Crystal record: LaYH4 (P4/nmm)

This crystal was derived from LaH2 (Fm-3m) by making a 2 + 2 superlattice of La and Y (001) planes.

Method
The geometry is from r2SCAN (500 eV cutoff) under symmetry constraints. Values from PBEsol and the machine-learned potential SevenNet-l3i5 follow a separate relaxation.

Computing times, on virtual CPUs of a shared AMD EPYC server
Method | k-points | One run
r2SCAN | 8×8×3 | 30 s on 1 CPU
PBEsol | 8×8×3 | 19 s on 1 CPU
r2SCAN+SOC | 8×8×3 | 53 s on 1 CPU
SevenNet-l3i5 | n/a | under 1 s on 1 CPU
One run is the wall time to compute the 12-atom cell from scratch, at fixed geometry with those k-points, plus any analysis of its bands, orbitals and charges, which differs between methods.

The resistivity is only the part that phonons cause in a perfect, ordered crystal, by the Boltzmann equation with harmonic phonons and no thermal expansion. In tests, half of 74 compounds measured 1.1 to 2 times r2SCAN's value, or 1.2 to 2.1 times PBEsol's, in part from their defects. A quarter measured more, carbides often several times as much, and a few about a third less than was computed. The mean over directions is the inverse of the mean conductivity, and is near a polycrystal's value. The density of states is a broadened average over interpolated bands, and can be 20% or more from the value at the Fermi level itself.

Structure
The crystal is tetragonal (P4/nmm). Its primitive cell in fractional coordinates:
a, b, c = 3.807, 3.807, 11.06 Å; α, β, γ = 90°, 90°, 90°
H 0.5 0 0.125
H 0.5 0 0.625
H 0 0.5 0.3533
H 0 0.5 0.8967
H 0 0.5 0.125
H 0 0.5 0.625
H 0.5 0 0.3533
H 0.5 0 0.8967
Y 0 0 0.0091
Y 0.5 0.5 0.2409
La 0 0 0.4905
La 0.5 0.5 0.7595

Stability
At 0 K, r2SCAN finds no imaginary vibration in a supercell of 384 atoms.

Properties
Property | r2SCAN | PBEsol | SevenNet-l3i5
Formation energy (eV/atom) | −0.761 | −0.720 | −0.648
Volume per atom (Å³) | 13.36 | 12.92 | 13.36
Resistivity from phonons at 300 K (mean over directions), in μΩ cm | 22.5 | 17.0 | n/a
Bulk modulus (GPa) | n/a | 75 | 75
Density of states within 0.4 eV of E_F (states/eV per atom) | 0.26 | 0.27 | n/a

It has no band gap in r2SCAN, and the states at the Fermi level are mainly Y d and La d.